Relaxed structures: In2CTe

Films of In2CTe with (11-20) faces were cut to different thicknesses. Each has the bulk's composition, and bare surfaces. Indices refer to the conventional cell of the ordered crystal (R3m). The in-plane lattice was held at the bulk's, and all atoms relaxed.

The (11-20) surface of In2CTe (R3m), 4.0 Å film, relaxed in PBE (VASP):
8
Lattice="7.7252 0 0 -2.0842 6.6302 0 0 0 15.0063" pbc="T T F"
Te 4.305 2.385 6.164
C -0.72 5.675 6.53
In 1.22 6.479 7.017
In -0.88 3.694 7.328
In 0.162 0.379 7.678
In 2.262 3.164 7.989
C 0.322 2.36 8.476
Te 3.263 5.7 8.843

The (11-20) surface of In2CTe (R3m), 6.0 Å film, relaxed in PBE (VASP):
12
Lattice="7.7252 0 0 -2.0842 6.6302 0 0 0 17.0126" pbc="T T F"
Te 4.138 2.555 6.102
C -0.9 5.71 6.453
In 1.068 6.564 6.497
In -0.674 3.597 6.944
In 0.515 0.009 8.506
C 0.372 2.32 8.506
In 2.535 3.053 8.506
Te 3.173 5.833 8.506
In -0.674 3.597 10.069
In 1.068 6.564 10.515
C -0.9 5.71 10.559
Te 4.138 2.555 10.91

The (11-20) surface of In2CTe (R3m), 8.0 Å film, relaxed in PBE (VASP):
16
Lattice="7.7252 0 0 -2.0842 6.6302 0 0 0 19.0189" pbc="T T F"
Te 4.099 2.55 6.015
In 1.008 6.596 6.491
C -0.941 5.71 6.571
In -0.727 3.625 7.136
In 2.454 3.067 8.343
Te 3.15 5.833 8.395
In 0.561 0.092 8.514
C 0.331 2.362 8.566
In -0.481 3.407 10.505
C -0.711 5.677 10.453
Te 4.192 2.518 10.623
In 1.412 6.382 10.676
In 0.315 0.31 11.883
C 0.101 2.395 12.448
In 2.05 3.281 12.528
Te 3.056 5.865 13.004
